Computed properties of Cr12PdRh3 (Fm-3)

Cr12PdRh3 was derived from Cr3Rh (Pm-3n) by replacing 25% of the Rh by Pd in an ordered pattern.

Method
Structure relaxed by r2SCAN in the program VASP. Relaxed separately: PBEsol (VASP), the machine-learned potential PET-OMat-S and MS1 (VASP).

Computing times, on virtual CPUs of a shared Intel Xeon server
Method | k-points | One run
r2SCAN (VASP) | 7×7×7 | not given
r2SCAN (GPAW) | 7×7×7 | 7.3 min on 8 CPUs
PBEsol (VASP) | 7×7×7 | not given
revTPSS (VASP) | 7×7×7 | not given
MS1 (VASP) | 7×7×7 | not given
PET-OMat-S | n/a | under 1 s on 1 CPU
One run is the wall time to compute the 16-atom cell from scratch, at fixed geometry with those k-points, plus any analysis of its bands, orbitals and charges, which differs between methods.

The properties listed below are for a state with no moment on Cr. MS1 is a meta-GGA “made simple”, with one fitted parameter. The density of states is a broadened average over interpolated bands, and can be 20% or more from the value at the Fermi level itself.

Structure
The crystal is cubic (Fm-3). Its primitive cell in POSCAR format:
Cr12PdRh3
1.0
4.5983 0 4.5983
0 4.5983 4.5983
-4.5983 0 4.5983
Cr Pd Rh
12 1 3
Direct
0.3825 0 0.1201
0.8799 0 0.6175
0.6175 0 0.8799
0.1201 0 0.3825
0.8799 0.7376 0.3825
0.3825 0.7376 0.8799
0.1201 0.2624 0.6175
0.6175 0.2624 0.1201
0.1201 0.4974 0.1201
0.6175 0.5026 0.6175
0.8799 0.5026 0.8799
0.3825 0.4974 0.3825
0 0 0
0.5 0 0.5
0.25 0.5 0.75
0.75 0.5 0.25

Stability
At 0 K, PET-OMat-S finds no imaginary vibration at the zone centre. In r2SCAN it is unstable against its elements.

Properties
Property | r2SCAN | PBEsol | PET-OMat-S | MS1
Formation energy (eV/atom) | 0.346 | 0.095 | 0.100 | 0.297
Volume per atom (Å³) | 12.15 | 12.00 | 12.44 | 12.02
Bulk modulus (GPa) | n/a | n/a | 203 | n/a
Density of states within 0.4 eV of E_F (states/eV per atom) | 1.32 | 1.40 | n/a | 1.30

It has no band gap in r2SCAN, and the states at the Fermi level are mainly Cr d.